Relaxed structures from a DFT study of Hf on Ge's site in GeO2 (P42/mnm); neutral

They can include metastable forms, forms that only their symmetry keeps from distorting, and reference structures, such as a clean host or a free molecule. Many lattices were held, and may come from another functional.

A supercell with the defect (23 Ge, 1 Hf and 48 O atoms), relaxed in r2SCAN:
72
Lattice="-8.8416 0 0 0 -8.8416 0 -4.4208 -4.4208 8.6625" pbc="T T T"
O -3.042 -7.507 0
O -7.414 -7.414 0
O -1.334 -5.799 0
O -5.739 -5.739 0
Ge -4.421 -4.421 0
Ge 0 -4.421 0
O -3.103 -3.103 0
O -7.508 -3.042 0
O -1.428 -1.428 0
O -5.8 -1.334 0
Ge -4.421 0 0
Hf 0 0 0
O -5.271 -7.974 1.445
O -7.974 -5.271 1.445
O -3.562 -5.28 1.442
O -5.281 -3.561 1.442
O -0.867 -3.571 1.445
O -3.571 -0.867 1.445
Ge -6.597 -6.597 1.452
Ge -2.224 -6.617 1.464
Ge -6.617 -2.224 1.464
Ge -2.245 -2.245 1.453
O -0.897 -7.944 1.571
O -7.944 -0.897 1.57
O -10.204 -10.203 2.888
O -5.748 -10.207 2.901
Ge -8.842 -8.842 2.943
Ge -4.421 -8.842 2.892
O -7.48 -7.48 2.888
O -3.095 -7.476 2.9
O -5.763 -5.763 2.893
O -10.208 -5.747 2.9
Ge -8.842 -4.421 2.892
Ge -4.421 -4.421 2.877
O -7.476 -3.094 2.901
O -3.079 -3.079 2.893
O -3.559 -9.702 4.331
O -5.282 -7.98 4.331
Ge -6.631 -6.631 4.331
Ge -2.211 -6.631 4.331
O -7.981 -5.283 4.331
O -3.561 -5.281 4.308
O -9.704 -3.56 4.331
O -5.281 -3.56 4.307
Ge -6.631 -2.21 4.331
Ge -2.211 -2.21 4.331
O -7.981 -9.702 4.355
O -9.702 -7.982 4.355
Ge -4.421 -4.421 5.719
O -10.183 -10.183 5.769
O -5.787 -10.168 5.762
Ge -8.841 -8.842 5.786
Ge -4.421 -8.842 5.771
O -7.5 -7.5 5.769
O -3.055 -7.515 5.762
O -10.168 -5.787 5.762
O -5.783 -5.783 5.775
Ge -8.842 -4.421 5.771
O -7.515 -3.055 5.762
O -3.059 -3.059 5.774
O -5.318 -12.365 7.092
O -12.365 -5.318 7.091
O -9.692 -12.395 7.218
Ge -11.018 -11.017 7.21
Ge -6.645 -11.038 7.198
O -12.395 -9.691 7.218
O -7.982 -9.701 7.221
O -9.701 -7.982 7.221
O -5.288 -7.992 7.218
Ge -6.666 -6.666 7.21
Ge -11.038 -6.645 7.198
O -7.992 -5.288 7.218

A supercell with the defect (63 Ge, 1 Hf and 128 O atoms), relaxed in r2SCAN:
192
Lattice="-8.8416 -8.8416 0 8.8416 -8.8416 0 0 -8.8416 11.55" pbc="T T T"
O -1.335 -14.641 0
Ge 0.002 -13.266 0
O -3.072 -11.913 0
O 1.353 -11.913 0
O -5.8 -10.177 0
O -1.353 -10.194 0
O 3.072 -10.195 0
Ge -4.424 -8.84 0
Ge 0 -8.842 0
Ge 4.424 -8.843 0
O -3.072 -7.489 0
O 1.353 -7.489 0
O 5.8 -7.507 0
O -7.413 -7.413 0
O -1.353 -5.77 0
O 3.072 -5.77 0
O -5.74 -5.74 0
Ge -4.421 -4.421 0
Ge -0.002 -4.418 0
Ge 4.421 -4.421 0
O -3.102 -3.102 0
O 1.335 -3.042 0
O -1.429 -1.428 0
Hf 0 0 0
O -3.565 -14.118 1.443
O -5.277 -12.407 1.442
O -0.862 -12.408 1.44
Ge -2.211 -11.053 1.442
Ge 2.213 -11.055 1.443
O -3.566 -9.704 1.441
O 0.86 -9.702 1.439
O 5.276 -9.705 1.45
O -5.276 -7.978 1.45
O -0.86 -7.982 1.439
O 3.566 -7.979 1.44
Ge -2.213 -6.629 1.443
Ge 2.211 -6.63 1.442
O 0.862 -5.275 1.441
O -0.863 -3.566 1.45
Ge -2.225 -15.458 1.467
Ge 2.245 -15.438 1.456
O 0.863 -14.117 1.45
O 3.561 -12.402 1.453
Ge -6.617 -11.067 1.468
Ge 6.596 -11.087 1.456
O -3.56 -5.282 1.453
O -0.897 -16.786 1.575
O -7.945 -9.739 1.575
O -3.1 -16.31 2.907
O 1.36 -16.324 2.894
O -1.373 -14.583 2.907
O 3.077 -14.606 2.903
Ge -4.421 -13.262 2.896
Ge -0.003 -13.259 2.891
Ge 4.421 -13.263 2.891
O -7.469 -11.941 2.907
O -3.071 -11.913 2.887
O 1.35 -11.91 2.886
O 5.765 -11.919 2.903
O -5.742 -10.214 2.907
O -1.353 -10.194 2.882
O 3.068 -10.191 2.886
O 7.482 -10.201 2.894
Ge -4.417 -8.845 2.891
Ge 0 -8.842 2.876
Ge 4.417 -8.838 2.891
O -3.068 -7.492 2.886
O 1.353 -7.489 2.882
O -1.349 -5.773 2.886
O 3.071 -5.771 2.887
Ge 0.003 -4.424 2.891
Ge 0 -17.683 2.954
O 3.561 -16.827 4.333
Ge -2.216 -15.467 4.343
Ge 2.206 -15.477 4.339
O -3.565 -14.118 4.339
O 0.856 -14.122 4.333
O 5.28 -14.122 4.331
O -5.276 -12.407 4.339
O -0.855 -12.396 4.334
O 3.562 -12.403 4.331
O 7.985 -12.403 4.333
Ge -6.626 -11.057 4.343
Ge -2.211 -11.052 4.329
Ge 2.212 -11.053 4.327
Ge 6.635 -11.048 4.339
O -3.554 -9.697 4.334
O 0.86 -9.702 4.316
O 5.28 -9.698 4.333
O -0.86 -7.981 4.315
O 3.554 -7.986 4.334
Ge -2.211 -6.63 4.327
Ge 2.211 -6.631 4.329
O 0.856 -5.287 4.334
O 0.863 -18.546 4.37
O -0.863 -16.82 4.37
Ge 0 -8.841 5.746
O -1.351 -19.033 5.784
Ge 0 -17.683 5.804
O -3.073 -16.329 5.782
O 1.35 -16.333 5.784
O -5.773 -14.615 5.775
O -1.355 -14.61 5.782
O 3.068 -14.615 5.775
O 7.487 -14.61 5.768
Ge -4.421 -13.262 5.779
Ge 0 -13.262 5.775
Ge 4.421 -13.262 5.77
O -7.487 -11.915 5.782
O -3.068 -11.91 5.775
O 1.355 -11.915 5.768
O 5.773 -11.91 5.775
O -5.768 -10.196 5.782
O -1.35 -10.192 5.766
O 3.073 -10.196 5.768
Ge -4.421 -8.842 5.775
Ge 4.421 -8.842 5.775
O -3.073 -7.487 5.768
O 1.351 -7.491 5.766
Ge 0 -4.421 5.775
O -0.856 -21.237 7.216
Ge -2.211 -19.894 7.221
Ge 2.212 -19.895 7.223
O -3.554 -18.539 7.216
O 0.86 -18.543 7.235
O -5.28 -16.827 7.217
O -0.86 -16.823 7.234
O 3.554 -16.827 7.216
Ge -6.635 -15.477 7.211
Ge -2.212 -15.471 7.223
Ge 2.211 -15.472 7.221
Ge 6.626 -15.467 7.207
O -7.985 -14.122 7.217
O -3.562 -14.122 7.219
O 0.856 -14.129 7.216
O 5.276 -14.118 7.211
O -5.28 -12.403 7.219
O -0.856 -12.403 7.217
O 3.565 -12.407 7.211
Ge 2.216 -11.058 7.207
Ge -2.206 -11.048 7.211
O -3.561 -9.698 7.217
O 0.863 -9.704 7.18
O -0.863 -7.979 7.18
O 5.742 -16.311 8.643
O -5.765 -14.606 8.647
O 7.469 -14.583 8.643
O -3.077 -11.919 8.647
O 1.373 -11.941 8.643
O 3.1 -10.214 8.643
Ge 0 -8.842 8.596
Ge -0.003 -22.101 8.659
O -3.071 -20.754 8.663
O 1.349 -20.752 8.664
O -1.353 -19.036 8.668
O 3.068 -19.032 8.664
Ge -4.417 -17.686 8.659
Ge 0 -17.683 8.674
Ge 4.417 -17.68 8.659
O -7.482 -16.324 8.656
O -3.068 -16.334 8.664
O 1.353 -16.33 8.668
O -1.35 -14.615 8.664
O 3.071 -14.612 8.663
Ge -4.421 -13.262 8.659
Ge 0.003 -13.266 8.659
Ge 4.421 -13.262 8.654
O -1.36 -10.201 8.656
O 7.945 -16.786 9.975
O 0.897 -9.739 9.975
O 0.863 -22.959 10.1
O -0.862 -21.25 10.109
O 3.56 -21.243 10.097
Ge -2.211 -19.894 10.108
Ge 2.213 -19.896 10.107
O -3.566 -18.546 10.11
O 0.86 -18.543 10.111
O 5.276 -18.546 10.1
O -5.276 -16.82 10.1
O -0.86 -16.823 10.111
O 3.567 -16.821 10.109
Ge -2.213 -15.47 10.107
Ge 2.211 -15.472 10.108
Ge 6.617 -15.458 10.082
Ge -6.596 -15.438 10.094
O -3.561 -14.123 10.097
O 0.862 -14.117 10.11
O 5.277 -14.118 10.108
O -0.863 -12.407 10.1
O 3.565 -12.407 10.107
Ge -2.245 -11.087 10.094
Ge 2.225 -11.066 10.083

A supercell with the defect (23 Ge, 1 Hf and 48 O atoms), relaxed in HSE06:
72
Lattice="-8.834 0 0 0 -8.834 0 -4.417 -4.417 8.6365" pbc="T T T"
O -3.039 -7.5 0
O -7.406 -7.406 0
O -1.334 -5.795 0
O -5.735 -5.735 0
Ge -4.417 -4.417 0
Ge 0 -4.417 0
O -3.099 -3.099 0
O -7.5 -3.039 0
O -1.428 -1.428 0
O -5.795 -1.334 0
Ge -4.417 0 0
Hf 0 0 0
O -5.265 -7.969 1.441
Ge -6.591 -6.591 1.449
O -7.968 -5.265 1.44
O -3.559 -5.275 1.438
O -5.275 -3.559 1.438
O -0.865 -3.569 1.441
Ge -2.243 -2.243 1.449
O -3.569 -0.866 1.44
Ge -2.222 -6.612 1.46
Ge -6.612 -2.222 1.46
O -0.896 -7.938 1.568
O -7.938 -0.896 1.567
O -10.196 -10.196 2.88
O -5.744 -10.199 2.892
Ge -8.834 -8.834 2.936
Ge -4.417 -8.834 2.883
O -7.472 -7.472 2.88
O -3.09 -7.468 2.892
O -5.759 -5.759 2.884
O -10.2 -5.744 2.892
Ge -8.834 -4.417 2.883
Ge -4.417 -4.417 2.868
O -7.468 -3.09 2.892
O -3.075 -3.075 2.884
O -7.976 -9.692 4.343
O -3.557 -9.693 4.318
O -9.692 -7.976 4.343
O -5.276 -7.974 4.318
Ge -6.626 -6.626 4.318
Ge -2.209 -6.626 4.318
O -7.975 -5.277 4.318
O -3.559 -5.275 4.294
O -9.694 -3.558 4.318
O -5.275 -3.559 4.294
Ge -6.626 -2.209 4.318
Ge -2.209 -2.209 4.318
O -5.783 -10.161 5.744
O -3.051 -7.507 5.745
O -10.161 -5.783 5.745
Ge -4.417 -4.417 5.701
O -7.507 -3.052 5.744
O -10.176 -10.176 5.752
Ge -8.834 -8.834 5.769
Ge -4.417 -8.834 5.753
O -7.492 -7.492 5.752
O -5.779 -5.779 5.756
Ge -8.834 -4.417 5.753
O -3.055 -3.055 5.756
O -5.313 -12.355 7.069
O -12.355 -5.313 7.068
O -9.682 -12.385 7.196
Ge -11.008 -11.008 7.188
Ge -6.639 -11.029 7.176
O -12.386 -9.682 7.196
O -7.976 -9.692 7.199
O -9.692 -7.976 7.199
O -5.283 -7.986 7.196
Ge -6.66 -6.66 7.188
Ge -11.029 -6.639 7.176
O -7.986 -5.282 7.196

A supercell with the defect (23 Ge, 1 Hf and 48 O atoms), relaxed in PBEsol:
72
Lattice="-8.8986 0 0 0 -8.8986 0 -4.4493 -4.4493 8.7285" pbc="T T T"
O -3.06 -7.555 0
O -7.466 -7.466 0
O -5.779 -5.779 0
O -1.343 -5.839 0
Ge -4.449 -4.449 0
Ge 0 -4.449 0
O -7.556 -3.059 0
O -3.12 -3.12 0
O -1.433 -1.433 0
O -5.839 -1.343 0
Ge -4.449 0 0
Hf 0 0 0
O -5.304 -8.028 1.456
Ge -2.237 -6.661 1.475
Ge -6.64 -6.641 1.462
O -8.028 -5.304 1.456
O -3.586 -5.313 1.453
O -5.313 -3.586 1.452
O -0.871 -3.594 1.456
Ge -2.258 -2.258 1.462
Ge -6.661 -2.237 1.475
O -3.594 -0.871 1.456
O -0.899 -8 1.573
O -8 -0.899 1.573
O -10.27 -10.27 2.909
O -5.786 -10.275 2.922
Ge -4.449 -8.899 2.914
O -7.527 -7.527 2.909
O -3.113 -7.522 2.922
O -10.275 -5.786 2.922
O -5.802 -5.802 2.915
Ge -8.899 -4.449 2.914
Ge -4.449 -4.449 2.899
O -7.522 -3.112 2.922
O -3.097 -3.097 2.915
Ge -8.899 -8.899 2.963
O -3.585 -5.313 4.342
O -5.314 -3.585 4.341
O -8.034 -9.763 4.388
O -3.583 -9.763 4.364
O -9.763 -8.034 4.387
O -5.314 -8.032 4.364
Ge -6.674 -6.674 4.364
Ge -2.225 -6.674 4.364
O -8.034 -5.316 4.364
O -9.765 -3.585 4.364
Ge -6.674 -2.225 4.364
Ge -2.225 -2.225 4.364
O -10.251 -10.251 5.813
O -5.825 -10.236 5.806
Ge -8.898 -8.899 5.83
Ge -4.449 -8.899 5.815
O -3.073 -7.562 5.807
O -7.546 -7.546 5.813
O -10.235 -5.826 5.807
O -5.821 -5.821 5.819
Ge -8.899 -4.449 5.815
Ge -4.45 -4.449 5.765
O -7.561 -3.073 5.806
O -3.078 -3.078 5.82
O -5.348 -12.449 7.156
O -12.449 -5.348 7.155
O -9.754 -12.477 7.273
Ge -11.09 -11.09 7.266
Ge -6.686 -11.111 7.254
O -12.477 -9.754 7.273
O -8.035 -9.762 7.276
O -9.762 -8.035 7.276
O -5.32 -8.043 7.273
Ge -11.11 -6.687 7.254
Ge -6.707 -6.707 7.266
O -8.044 -5.32 7.273
